Relaxed structures: C20H10N4S2

Hydrostatic pressure was applied to C20H10N4S2. The atoms and the lattice relaxed at each pressure.

C20H10N4S2 (P-1), relaxed in r2SCAN+D3(BJ):
{"group": "P-1", "cell": {"a": 3.771, "b": 7.034, "c": 15.031, "alpha": 94.92, "beta": 92.01, "gamma": 91.38}, "sites": [["C", "2i", 0.0192, 0.8262, 0.8012], ["C", "2i", 0.0469, 0.9797, 0.0448], ["C", "2i", 0.052, 0.8652, 0.8972], ["C", "2i", 0.0652, 0.2457, 0.3856], ["C", "2i", 0.0689, 0.6156, 0.6658], ["C", "2i", 0.1089, 0.0329, 0.2506], ["C", "2i", 0.1093, 0.6498, 0.7578], ["C", "2i", 0.1527, 0.0693, 0.3429], ["C", "2i", 0.2053, 0.7967, 0.0407], ["C", "2i", 0.2928, 0.9212, 0.3915], ["H", "2i", 0.1039, 0.2722, 0.4572], ["H", "2i", 0.1409, 0.4791, 0.6337], ["H", "2i", 0.1788, 0.8953, 0.2192], ["H", "2i", 0.2061, 0.5366, 0.7956], ["H", "2i", 0.3047, 0.6093, 0.9293], ["N", "2i", 0.1989, 0.7371, 0.9504], ["N", "2i", 0.4102, 0.7969, 0.4276], ["S", "2i", 0.369, 0.661, 0.1171]]}

C20H10N4S2 (P-1), relaxed in r2SCAN+rVV10:
{"group": "P-1", "cell": {"a": 3.747, "b": 7.026, "c": 15.036, "alpha": 94.85, "beta": 92.0, "gamma": 91.77}, "sites": [["C", "2i", 0.019, 0.8264, 0.8014], ["C", "2i", 0.0472, 0.9797, 0.0447], ["C", "2i", 0.0516, 0.8653, 0.8973], ["C", "2i", 0.0641, 0.2456, 0.3854], ["C", "2i", 0.0702, 0.6158, 0.666], ["C", "2i", 0.1091, 0.0327, 0.2505], ["C", "2i", 0.11, 0.6501, 0.758], ["C", "2i", 0.1523, 0.0693, 0.3428], ["C", "2i", 0.2056, 0.7969, 0.0407], ["C", "2i", 0.2927, 0.9213, 0.3916], ["H", "2i", 0.1025, 0.2721, 0.4571], ["H", "2i", 0.1428, 0.4793, 0.634], ["H", "2i", 0.1795, 0.8951, 0.2192], ["H", "2i", 0.2072, 0.5369, 0.7959], ["H", "2i", 0.3042, 0.6093, 0.9294], ["N", "2i", 0.1986, 0.7372, 0.9505], ["N", "2i", 0.4104, 0.7972, 0.4279], ["S", "2i", 0.3701, 0.6612, 0.1171]]}

C20H10N4S2 (P-1), relaxed in HSE06+D3(BJ):
{"group": "P-1", "cell": {"a": 3.799, "b": 7.026, "c": 15.056, "alpha": 94.91, "beta": 92.42, "gamma": 90.43}, "sites": [["C", "2i", 0.0187, 0.8271, 0.802], ["C", "2i", 0.047, 0.9794, 0.0447], ["C", "2i", 0.0522, 0.8656, 0.8978], ["C", "2i", 0.0637, 0.2433, 0.3841], ["C", "2i", 0.0692, 0.6169, 0.6671], ["C", "2i", 0.1081, 0.6505, 0.7588], ["C", "2i", 0.1097, 0.0314, 0.2497], ["C", "2i", 0.1523, 0.0671, 0.3416], ["C", "2i", 0.2063, 0.7957, 0.0405], ["C", "2i", 0.2936, 0.918, 0.3905], ["H", "2i", 0.101, 0.2694, 0.4557], ["H", "2i", 0.1413, 0.4799, 0.6351], ["H", "2i", 0.181, 0.8935, 0.2185], ["H", "2i", 0.2036, 0.5361, 0.7966], ["H", "2i", 0.3071, 0.609, 0.9296], ["N", "2i", 0.2002, 0.737, 0.9509], ["N", "2i", 0.4108, 0.7941, 0.4269], ["S", "2i", 0.3694, 0.66, 0.117]]}

C20H10N4S2 (P-1), at 1 GPa, relaxed in r2SCAN+D3(BJ):
{"group": "P-1", "cell": {"a": 3.655, "b": 6.937, "c": 14.791, "alpha": 95.7, "beta": 90.89, "gamma": 92.33}, "sites": [["C", "2i", 0.0287, 0.8179, 0.7984], ["C", "2i", 0.0447, 0.9811, 0.0456], ["C", "2i", 0.0585, 0.86, 0.8957], ["C", "2i", 0.0657, 0.2599, 0.391], ["C", "2i", 0.0721, 0.6012, 0.6602], ["C", "2i", 0.0979, 0.0402, 0.2534], ["C", "2i", 0.1174, 0.6381, 0.7534], ["C", "2i", 0.1477, 0.0795, 0.3469], ["C", "2i", 0.2052, 0.7963, 0.0415], ["C", "2i", 0.2896, 0.929, 0.3941], ["H", "2i", 0.1109, 0.289, 0.4634], ["H", "2i", 0.1431, 0.4621, 0.6271], ["H", "2i", 0.1644, 0.8996, 0.2211], ["H", "2i", 0.2162, 0.5247, 0.7912], ["H", "2i", 0.314, 0.6028, 0.9284], ["N", "2i", 0.2033, 0.7324, 0.9499], ["N", "2i", 0.4093, 0.801, 0.4275], ["S", "2i", 0.3665, 0.663, 0.1195]]}

C20H10N4S2 (P-1), at 1 GPa, relaxed in rVV10:
{"group": "P-1", "cell": {"a": 3.667, "b": 6.947, "c": 14.833, "alpha": 95.72, "beta": 90.92, "gamma": 92.37}, "sites": [["C", "2i", 0.0299, 0.8172, 0.7976], ["C", "2i", 0.0445, 0.9812, 0.0457], ["C", "2i", 0.0598, 0.8594, 0.8953], ["C", "2i", 0.0675, 0.2609, 0.3926], ["C", "2i", 0.071, 0.5995, 0.6587], ["C", "2i", 0.0964, 0.0403, 0.2545], ["C", "2i", 0.1165, 0.6362, 0.7523], ["C", "2i", 0.148, 0.0794, 0.3483], ["C", "2i", 0.2063, 0.7961, 0.0419], ["C", "2i", 0.2917, 0.928, 0.3951], ["H", "2i", 0.1143, 0.2902, 0.4652], ["H", "2i", 0.1415, 0.4596, 0.6254], ["H", "2i", 0.1614, 0.8986, 0.2222], ["H", "2i", 0.2141, 0.5214, 0.79], ["H", "2i", 0.3189, 0.6009, 0.9283], ["N", "2i", 0.2056, 0.7311, 0.9499], ["N", "2i", 0.4132, 0.7984, 0.4279], ["S", "2i", 0.3682, 0.6628, 0.1209]]}

C20H10N4S2 (P-1), at 1 GPa, relaxed in r2SCAN+rVV10:
{"group": "P-1", "cell": {"a": 3.641, "b": 6.93, "c": 14.78, "alpha": 95.69, "beta": 90.78, "gamma": 92.61}, "sites": [["C", "2i", 0.0285, 0.8177, 0.7983], ["C", "2i", 0.0449, 0.9812, 0.0455], ["C", "2i", 0.0585, 0.8599, 0.8957], ["C", "2i", 0.0655, 0.2605, 0.3913], ["C", "2i", 0.0732, 0.6009, 0.6599], ["C", "2i", 0.0987, 0.0405, 0.2535], ["C", "2i", 0.1182, 0.638, 0.7533], ["C", "2i", 0.148, 0.0801, 0.3471], ["C", "2i", 0.2055, 0.7966, 0.0415], ["C", "2i", 0.2905, 0.9296, 0.3943], ["H", "2i", 0.1107, 0.2897, 0.4638], ["H", "2i", 0.1453, 0.4618, 0.6268], ["H", "2i", 0.1657, 0.8999, 0.2211], ["H", "2i", 0.2181, 0.5246, 0.791], ["H", "2i", 0.3134, 0.6025, 0.9283], ["N", "2i", 0.203, 0.7323, 0.9499], ["N", "2i", 0.4106, 0.8016, 0.4277], ["S", "2i", 0.3674, 0.6633, 0.1195]]}

C20H10N4S2 (P-1), at 2 GPa, relaxed in r2SCAN+D3(BJ):
{"group": "P-1", "cell": {"a": 3.582, "b": 6.863, "c": 14.64, "alpha": 96.42, "beta": 90.87, "gamma": 93.16}, "sites": [["C", "2i", 0.0348, 0.8123, 0.7963], ["C", "2i", 0.0435, 0.9822, 0.0461], ["C", "2i", 0.0608, 0.2677, 0.3953], ["C", "2i", 0.0623, 0.8563, 0.8947], ["C", "2i", 0.0806, 0.5935, 0.6557], ["C", "2i", 0.0923, 0.0451, 0.2554], ["C", "2i", 0.1257, 0.6311, 0.7501], ["C", "2i", 0.1434, 0.0855, 0.35], ["C", "2i", 0.2051, 0.7963, 0.0424], ["C", "2i", 0.2886, 0.9333, 0.3958], ["H", "2i", 0.1073, 0.2975, 0.4686], ["H", "2i", 0.1553, 0.4536, 0.6217], ["H", "2i", 0.1594, 0.9032, 0.222], ["H", "2i", 0.227, 0.5173, 0.7876], ["H", "2i", 0.3186, 0.5981, 0.928], ["N", "2i", 0.2056, 0.729, 0.9498], ["N", "2i", 0.4119, 0.8032, 0.4274], ["S", "2i", 0.3659, 0.6646, 0.1217]]}

C20H10N4S2 (P-1), at 2 GPa, relaxed in rVV10:
{"group": "P-1", "cell": {"a": 3.596, "b": 6.873, "c": 14.7, "alpha": 96.53, "beta": 91.04, "gamma": 93.26}, "sites": [["C", "2i", 0.0357, 0.8115, 0.7958], ["C", "2i", 0.0433, 0.9824, 0.0462], ["C", "2i", 0.0608, 0.2681, 0.3966], ["C", "2i", 0.0632, 0.8555, 0.8945], ["C", "2i", 0.0813, 0.5922, 0.6544], ["C", "2i", 0.0914, 0.0453, 0.2559], ["C", "2i", 0.1259, 0.6295, 0.7491], ["C", "2i", 0.1436, 0.0852, 0.3508], ["C", "2i", 0.2055, 0.7961, 0.0427], ["C", "2i", 0.29, 0.9322, 0.3963], ["H", "2i", 0.1076, 0.298, 0.4701], ["H", "2i", 0.1569, 0.4519, 0.6201], ["H", "2i", 0.1583, 0.9026, 0.2226], ["H", "2i", 0.2267, 0.5146, 0.7864], ["H", "2i", 0.3225, 0.5964, 0.928], ["N", "2i", 0.2071, 0.7279, 0.9498], ["N", "2i", 0.4145, 0.8004, 0.4271], ["S", "2i", 0.3662, 0.6642, 0.1227]]}

C20H10N4S2 (P-1), at 2 GPa, relaxed in r2SCAN+rVV10:
{"group": "P-1", "cell": {"a": 3.569, "b": 6.862, "c": 14.634, "alpha": 96.48, "beta": 90.62, "gamma": 93.36}, "sites": [["C", "2i", 0.0352, 0.8116, 0.7963], ["C", "2i", 0.0435, 0.9825, 0.0461], ["C", "2i", 0.0612, 0.269, 0.3954], ["C", "2i", 0.0625, 0.8559, 0.8947], ["C", "2i", 0.0808, 0.5922, 0.6555], ["C", "2i", 0.0919, 0.0459, 0.2553], ["C", "2i", 0.1261, 0.6302, 0.75], ["C", "2i", 0.1432, 0.0866, 0.3499], ["C", "2i", 0.2048, 0.7965, 0.0422], ["C", "2i", 0.288, 0.9343, 0.3957], ["H", "2i", 0.1082, 0.2993, 0.4688], ["H", "2i", 0.1557, 0.4521, 0.6214], ["H", "2i", 0.1589, 0.9036, 0.2219], ["H", "2i", 0.2279, 0.5165, 0.7874], ["H", "2i", 0.3182, 0.5976, 0.9279], ["N", "2i", 0.2053, 0.7289, 0.9497], ["N", "2i", 0.4114, 0.804, 0.4269], ["S", "2i", 0.3657, 0.665, 0.1215]]}

C20H10N4S2 (P-1), at 3 GPa, relaxed in r2SCAN+D3(BJ):
{"group": "P-1", "cell": {"a": 3.525, "b": 6.83, "c": 14.423, "alpha": 83.72, "beta": 88.39, "gamma": 86.74}, "sites": [["C", "2i", 0.0406, 0.1935, 0.7944], ["C", "2i", 0.0418, 0.0167, 0.0466], ["C", "2i", 0.0671, 0.1471, 0.8937], ["C", "2i", 0.073, 0.7203, 0.398], ["C", "2i", 0.0743, 0.4177, 0.6528], ["C", "2i", 0.0874, 0.949, 0.2575], ["C", "2i", 0.1295, 0.3768, 0.7476], ["C", "2i", 0.1465, 0.9058, 0.3524], ["C", "2i", 0.2037, 0.2039, 0.0429], ["C", "2i", 0.2915, 0.0595, 0.3975], ["H", "2i", 0.1299, 0.6876, 0.4712], ["H", "2i", 0.1467, 0.5596, 0.6186], ["H", "2i", 0.1499, 0.0932, 0.2239], ["H", "2i", 0.2381, 0.4894, 0.7848], ["H", "2i", 0.3236, 0.4063, 0.9273], ["N", "2i", 0.2071, 0.2742, 0.9494], ["N", "2i", 0.4137, 0.1922, 0.4274], ["S", "2i", 0.3606, 0.3341, 0.1234]]}

C20H10N4S2 (P-1), at 3 GPa, relaxed in rVV10:
{"group": "P-1", "cell": {"a": 3.541, "b": 6.842, "c": 14.49, "alpha": 83.6, "beta": 88.74, "gamma": 86.6}, "sites": [["C", "2i", 0.0409, 0.0167, 0.0467], ["C", "2i", 0.0436, 0.1939, 0.794], ["C", "2i", 0.0693, 0.1474, 0.8935], ["C", "2i", 0.0716, 0.7197, 0.3992], ["C", "2i", 0.0763, 0.4188, 0.6517], ["C", "2i", 0.0834, 0.9491, 0.2582], ["C", "2i", 0.1313, 0.378, 0.7468], ["C", "2i", 0.1447, 0.9061, 0.3533], ["C", "2i", 0.2037, 0.2039, 0.0434], ["C", "2i", 0.2914, 0.0604, 0.398], ["H", "2i", 0.1295, 0.6867, 0.4726], ["H", "2i", 0.1448, 0.0942, 0.2248], ["H", "2i", 0.1489, 0.5612, 0.6172], ["H", "2i", 0.2386, 0.4918, 0.7839], ["H", "2i", 0.3289, 0.4072, 0.9275], ["N", "2i", 0.2095, 0.2749, 0.9496], ["N", "2i", 0.4157, 0.1942, 0.4273], ["S", "2i", 0.3603, 0.3341, 0.1248]]}

C20H10N4S2 (P-1), at 3 GPa, relaxed in r2SCAN+rVV10:
{"group": "P-1", "cell": {"a": 3.513, "b": 6.835, "c": 14.393, "alpha": 83.8, "beta": 87.9, "gamma": 86.65}, "sites": [["C", "2i", 0.0393, 0.1946, 0.7943], ["C", "2i", 0.042, 0.0164, 0.0466], ["C", "2i", 0.0662, 0.1477, 0.8937], ["C", "2i", 0.0722, 0.4192, 0.6526], ["C", "2i", 0.0759, 0.7185, 0.3982], ["C", "2i", 0.0887, 0.9477, 0.2577], ["C", "2i", 0.1287, 0.3778, 0.7474], ["C", "2i", 0.1486, 0.9042, 0.3527], ["C", "2i", 0.2038, 0.2035, 0.0429], ["C", "2i", 0.293, 0.058, 0.3977], ["H", "2i", 0.1339, 0.6853, 0.4715], ["H", "2i", 0.1446, 0.5613, 0.6184], ["H", "2i", 0.151, 0.0922, 0.2242], ["H", "2i", 0.2392, 0.4902, 0.7846], ["H", "2i", 0.3225, 0.4069, 0.9272], ["N", "2i", 0.2063, 0.2745, 0.9494], ["N", "2i", 0.4146, 0.191, 0.4275], ["S", "2i", 0.3611, 0.3335, 0.1235]]}

C20H10N4S2 (P-1), at 3 GPa, relaxed in HSE06+D3(BJ):
{"group": "P-1", "cell": {"a": 3.528, "b": 6.826, "c": 14.429, "alpha": 83.98, "beta": 88.54, "gamma": 87.31}, "sites": [["C", "2i", 0.0378, 0.192, 0.7952], ["C", "2i", 0.0423, 0.0171, 0.0465], ["C", "2i", 0.0653, 0.1465, 0.8943], ["C", "2i", 0.0711, 0.4151, 0.6541], ["C", "2i", 0.075, 0.724, 0.3966], ["C", "2i", 0.091, 0.9509, 0.2566], ["C", "2i", 0.1253, 0.3752, 0.7487], ["C", "2i", 0.1493, 0.9088, 0.3512], ["C", "2i", 0.2041, 0.2048, 0.0428], ["C", "2i", 0.2947, 0.0632, 0.3966], ["H", "2i", 0.1304, 0.6923, 0.4698], ["H", "2i", 0.1425, 0.5572, 0.62], ["H", "2i", 0.1541, 0.095, 0.2233], ["H", "2i", 0.2315, 0.4891, 0.7861], ["H", "2i", 0.322, 0.406, 0.9277], ["N", "2i", 0.2068, 0.2736, 0.9498], ["N", "2i", 0.4163, 0.1955, 0.4271], ["S", "2i", 0.3616, 0.3351, 0.1232]]}
